Relaxed structures: CoNi2Si6

A uniaxial stress strained CoNi2Si6 along [100]. Positive strain is tensile. Indices refer to the conventional cell of the ordered crystal (I4/mmm). On the cubic axes of the simpler crystal in which Co and Ni aren't told apart, [100] is of the type <110>. The atoms and the rest of the lattice relaxed, so that the only stress is the imposed one.

CoNi2Si6 (I4/mmm), relaxed in revPBE (Quantum ESPRESSO) (doubtful):
{"group": "I4/mmm", "cell": {"a": 3.832, "c": 16.254}, "sites": [["Co", "2a", 0, 0, 0], ["Ni", "4e", 0, 0, 0.3326], ["Si", "4d", 0, 0.5, 0.25], ["Si", "8g", 0, 0.5, 0.0813]]}

CoNi2Si6 (I4/mmm), -1% uniaxial strain along [100], relaxed in PBE (VASP):
{"group": "Immm", "cell": {"a": 3.781, "b": 3.819, "c": 16.294}, "sites": [["Co", "2a", 0, 0, 0], ["Ni", "4i", 0, 0, 0.3326], ["Si", "4j", 0, 0.5, 0.081], ["Si", "4j", 0, 0.5, 0.2505], ["Si", "4j", 0, 0.5, 0.4183]]}

CoNi2Si6 (I4/mmm), +1% uniaxial strain along [100], relaxed in PBE (VASP):
{"group": "Immm", "cell": {"a": 3.819, "b": 3.857, "c": 16.104}, "sites": [["Co", "2a", 0, 0, 0], ["Ni", "4i", 0, 0, 0.3325], ["Si", "4j", 0, 0.5, 0.0811], ["Si", "4j", 0, 0.5, 0.2505], ["Si", "4j", 0, 0.5, 0.4182]]}

CoNi2Si6 (I4/mmm), +2% uniaxial strain along [100], relaxed in PBE (VASP):
{"group": "Immm", "cell": {"a": 3.816, "b": 3.896, "c": 16.022}, "sites": [["Co", "2a", 0, 0, 0], ["Ni", "4i", 0, 0, 0.3324], ["Si", "4j", 0, 0.5, 0.0809], ["Si", "4j", 0, 0.5, 0.251], ["Si", "4j", 0, 0.5, 0.4177]]}

CoNi2Si6 (I4/mmm), +2% uniaxial strain along [100], relaxed in revPBE (Quantum ESPRESSO) (doubtful):
{"group": "Immm", "cell": {"a": 3.83, "b": 3.909, "c": 16.068}, "sites": [["Co", "2a", 0, 0, 0], ["Ni", "4i", 0, 0, 0.3325], ["Si", "4j", 0, 0.5, 0.0808], ["Si", "4j", 0, 0.5, 0.251], ["Si", "4j", 0, 0.5, 0.4178]]}

CoNi2Si6 (I4/mmm), +2% uniaxial strain along [100], other dimensions held, relaxed in PBE (VASP):
{"group": "Immm", "cell": {"a": 3.819, "b": 3.896, "c": 16.195}, "sites": [["Co", "2a", 0, 0, 0], ["Ni", "4i", 0, 0, 0.3325], ["Si", "4j", 0, 0.5, 0.0808], ["Si", "4j", 0, 0.5, 0.251], ["Si", "4j", 0, 0.5, 0.4179]]}
